Relaxed structures: HfTiSn2S8

In HfTiSn2S8, every Ti atom was replaced by V or Nb. Each began in the structure of HfTiSn2S8, and the atoms and the lattice relaxed within its symmetry.

HfTiSn2S8 (P3m1), relaxed in rev-vdW-DF2 (VASP):
{"group": "P3m1", "cell": {"a": 3.601, "c": 23.276}, "sites": [["Hf", "1a", 0, 0, 0.7551], ["S", "1b", "1/3", "2/3", 0.0562], ["S", "1b", "1/3", "2/3", 0.3096], ["S", "1b", "1/3", "2/3", 0.5664], ["S", "1b", "1/3", "2/3", 0.8178], ["S", "1c", "2/3", "1/3", 0.1797], ["S", "1c", "2/3", "1/3", 0.4365], ["S", "1c", "2/3", "1/3", 0.6924], ["S", "1c", "2/3", "1/3", 0.9415], ["Sn", "1a", 0, 0, 0.2447], ["Sn", "1a", 0, 0, 0.5015], ["Ti", "1a", 0, 0, 0.9988]]}

HfVSn2S8 (P3m1), spin-polarized, unstable to distortion according to a learned potential, relaxed in r2SCAN+D3(BJ) (VASP):
{"group": "P3m1", "cell": {"a": 3.573, "c": 23.313}, "sites": [["Hf", "1a", 0, 0, 0.757], ["S", "1b", "1/3", "2/3", 0.0543], ["S", "1b", "1/3", "2/3", 0.3066], ["S", "1b", "1/3", "2/3", 0.5654], ["S", "1b", "1/3", "2/3", 0.8193], ["S", "1c", "2/3", "1/3", 0.1786], ["S", "1c", "2/3", "1/3", 0.4375], ["S", "1c", "2/3", "1/3", 0.6946], ["S", "1c", "2/3", "1/3", 0.9436], ["Sn", "1a", 0, 0, 0.2426], ["Sn", "1a", 0, 0, 0.5015], ["V", "1a", 0, 0, 0.999]]}
